Crystal record: InGaBi2O8 (P-1)

InGaBi2O8 was built from ScSbO4 (P21/c) by replacing Sc by Ga, then replacing 50% of the Ga by In in an ordered pattern, then replacing Sb by Bi.

We optimised the atoms and lattice with plane-wave r2SCAN in our DFT code, keeping the symmetry. For comparison we relaxed it with the hybrid HSE06 (our DFT code) and PBEsol (our DFT code).

Computing times, on virtual CPUs of a shared AMD EPYC server
Method | k-points | One run
r2SCAN (our DFT code) | 5×6×5 | 97 s on 1 CPU
r2SCAN (VASP) | 5×6×5 | not given
PBEsol (our DFT code) | 5×6×5 | 65 s on 1 CPU
SCAN (VASP) | 5×6×5 | not given
TPSSh (VASP) | 3×3×3 | not given
HSE06 (our DFT code) | 3×4×3 | 65 s on 1 CPU
One run is the wall time to compute the 12-atom cell from scratch, at fixed geometry with those k-points, plus any analysis of its bands, orbitals and charges, which differs between methods. Semilocal runs correct the energies, forces and stresses of HSE06 (our DFT code) for a coarse k-mesh, and a single run's time leaves them out.

Spin-orbit coupling is left out of the properties listed below, though the crystal holds Bi. The HSE06 k-mesh is coarse, which can put its gap about 0.05 eV off. A review of the runs doubts the band gap from PBEsol (our DFT code), as the k-points may have missed a band edge, or a crossing of bands.

The crystal is triclinic (P-1). Its primitive cell in extended XYZ format, in Å:
12
Lattice="5.7741 0.0131 -0.0939 0.0109 4.8623 0.0085 -2.1848 0.0041 5.4437" pbc="T T T"
O 0.159 1.025 1.906
O 3.441 3.855 3.452
O 4.574 3.303 0.84
O -0.974 1.576 4.518
O 0.513 3.391 3.487
O 3.087 1.488 1.871
O 1.862 0.925 4.564
O 1.738 3.955 0.794
In 0 0 0
Ga -1.087 2.433 2.726
Bi 1.795 0.009 2.675
Bi 2.892 2.438 -0.043

In has 6 O at 2.10 to 2.19 Å; Ga has 6 O at 1.99 to 2.05 Å; Bi has 6 O at 2.07 to 2.15 Å.

Property | r2SCAN | HSE06 | PBEsol
Band gap (eV) | 0.14 | 1.23 | 0.04
Formation energy (eV/atom) | −1.313 | −1.123 | −1.215
Volume per atom (Å³) | 12.65 | 12.53 | 12.74
Bulk modulus (GPa) | n/a | n/a | 149
Harmonic-mean electron mass (m_e) | n/a | 0.216 | n/a
Harmonic-mean hole mass (m_e) | n/a | 1.49 | n/a

The r2SCAN gap is so narrow that the bands may be crossed or inverted.

At 0 K, r2SCAN finds no imaginary vibration at the zone centre.